Relaxed structures: MnGaAl2

Films of MnGaAl2 with (100) faces were cut to different thicknesses. Each has the bulk's composition, and bare surfaces. Indices refer to the conventional cell of the ordered crystal (I4/mmm). On the tetragonal axes of the simpler crystal in which Mn and Ga aren't told apart, (100) is of the type {110}. The in-plane lattice was held at the bulk's, and all atoms relaxed.

MnGaAl2 (I4/mmm), spin-polarized, relaxed in r2SCAN (VASP):
{"group": "I4/mmm", "cell": {"a": 3.791, "c": 7.97}, "sites": [["Al", "4d", 0, 0.5, 0.25], ["Ga", "2b", 0, 0, 0.5], ["Mn", "2a", 0, 0, 0]]}

The (100) surface of MnGaAl2 (I4/mmm), 3.7 Å film, spin-polarized, relaxed in r2SCAN (VASP) (doubtful: the cell's symmetry or starting geometry may have kept it from a lower structure):
8
Lattice="3.7914 0 0 0 7.9696 0 0 0 14.8697" pbc="T T F"
Ga 1.896 0 5.611
Al 0 2.607 6.795
Al 0 5.363 6.795
Mn 0 0 7.027
Mn 1.896 3.985 7.842
Al 1.896 1.378 8.075
Al 1.896 6.592 8.075
Ga 0 3.985 9.259

The (100) surface of MnGaAl2 (I4/mmm), 3.7 Å film, spin-polarized, relaxed in PBEsol (VASP):
8
Lattice="3.7396 0 0 0 7.8674 0 0 0 14.8697" pbc="T T F"
Ga 1.87 0 5.702
Al 0 2.509 6.688
Al 0 5.358 6.688
Mn 0 0 7.112
Mn 1.87 3.934 7.757
Al 1.87 1.424 8.182
Al 1.87 6.443 8.182
Ga 0 3.934 9.168

The (100) surface of MnGaAl2 (I4/mmm), 5.6 Å film, spin-polarized, relaxed in r2SCAN (VASP):
12
Lattice="3.7914 0 0 0 7.9696 0 0 0 16.7395" pbc="T T F"
Ga 1.896 0 6.323
Al 0 1.96 6.379
Al 0 6.01 6.379
Mn 1.896 3.985 6.466
Mn 0 0 8.37
Al 1.896 1.903 8.37
Ga 0 3.985 8.37
Al 1.896 6.067 8.37
Mn 1.896 3.985 10.274
Ga 1.896 0 10.417
Al 0 1.96 10.361
Al 0 6.01 10.361

The (100) surface of MnGaAl2 (I4/mmm), 5.6 Å film, spin-polarized, relaxed in PBEsol (VASP):
12
Lattice="3.7396 0 0 0 7.8674 0 0 0 16.7395" pbc="T T F"
Ga 1.87 0 6.379
Al 0 2.026 6.418
Al 0 5.841 6.418
Mn 1.87 3.934 6.734
Mn 0 0 8.37
Al 1.87 1.82 8.37
Ga 0 3.934 8.37
Al 1.87 6.047 8.37
Mn 1.87 3.934 10.005
Al 0 2.026 10.322
Al 0 5.841 10.322
Ga 1.87 0 10.36

The (100) surface of MnGaAl2 (I4/mmm), 7.5 Å film, spin-polarized, relaxed in r2SCAN (VASP):
16
Lattice="3.7914 0 0 0 7.9696 0 0 0 18.6092" pbc="T T F"
Ga 1.896 0 6.325
Al 0 1.965 6.324
Al 0 6.005 6.324
Mn 1.896 3.985 6.432
Al 1.896 1.95 8.317
Al 1.896 6.019 8.317
Mn 0 0 8.372
Ga 0 3.985 8.354
Mn 1.896 3.985 10.237
Ga 1.896 0 10.255
Al 0 2.035 10.292
Al 0 5.935 10.292
Mn 0 0 12.177
Al 1.896 2.02 12.285
Ga 0 3.985 12.284
Al 1.896 5.95 12.285

The (100) surface of MnGaAl2 (I4/mmm), 7.5 Å film, spin-polarized, relaxed in PBEsol (VASP):
16
Lattice="3.7396 0 0 0 7.8674 0 0 0 18.6092" pbc="T T F"
Ga 1.87 0 6.406
Al 0 2.043 6.42
Al 0 5.824 6.42
Mn 1.87 3.934 6.73
Al 1.87 1.915 8.339
Al 1.87 5.952 8.339
Mn 0 0 8.387
Ga 0 3.934 8.446
Ga 1.87 0 10.163
Mn 1.87 3.934 10.222
Al 0 2.019 10.27
Al 0 5.849 10.27
Mn 0 0 11.879
Al 1.87 1.891 12.189
Ga 0 3.934 12.203
Al 1.87 5.977 12.189
